Relaxed structures: Cr7Se8

In Cr7Se8, every Se atom was replaced by S or Te. Each began in the structure of Cr7Se8, and the atoms and the lattice relaxed within its symmetry.

Cr7Se8 (C2/m), spin-polarized, relaxed in PBEsol (VASP):
{"group": "C2/m", "cell": {"a": 11.437, "b": 7.309, "c": 8.451, "beta": 131.9}, "sites": [["Cr", "2a", 0, 0, 0], ["Cr", "4f", 0.25, 0.25, 0.5], ["Cr", "4h", 0, 0.2715, 0.5], ["Cr", "4i", 0.2364, 0.5, 0.9901], ["Se", "4i", 0.0358, 0, 0.3326], ["Se", "4i", 0.0489, 0.5, 0.3304], ["Se", "8j", 0.211, 0.2453, 0.1675]]}

Cr7Te8 (C2/m), spin-polarized, relaxed in PBEsol (VASP):
{"group": "C2/m", "cell": {"a": 11.975, "b": 7.985, "c": 9.106, "beta": 130.74}, "sites": [["Cr", "2a", 0, 0, 0], ["Cr", "4f", 0.25, 0.25, 0.5], ["Cr", "4h", 0, 0.267, 0.5], ["Cr", "4i", 0.2393, 0.5, 0.9923], ["Te", "4i", 0.0369, 0, 0.333], ["Te", "4i", 0.047, 0.5, 0.3298], ["Te", "8j", 0.2102, 0.2475, 0.1672]]}

Cr7S8 (C2/m), held on the lattice of Cr7Se8, spin-polarized, relaxed in PBEsol (VASP):
{"group": "C2/m", "cell": {"a": 11.437, "b": 7.309, "c": 8.45, "beta": 131.9}, "sites": [["Cr", "2a", 0, 0, 0], ["Cr", "4f", 0.25, 0.25, 0.5], ["Cr", "4h", 0, 0.2713, 0.5], ["Cr", "4i", 0.2291, 0.5, 0.9898], ["S", "4i", 0.0381, 0, 0.3318], ["S", "4i", 0.052, 0.5, 0.346], ["S", "8j", 0.2214, 0.2369, 0.1737]]}
